Relaxed structures: MoSBr

In MoSBr, every S atom was replaced by O or Te. Each began in the structure of MoSBr, and the atoms and the lattice relaxed within its symmetry.

MoOBr (F-43m), spin-polarized, not the ground state, relaxed in PBE (VASP):
{"group": "F-43m", "cell": {"a": 10.271}, "sites": [["Br", "16e", 0.1236, 0.1236, 0.3764], ["Mo", "16e", 0.1414, 0.1414, 0.6414], ["O", "16e", 0.1584, 0.1584, 0.8416]]}
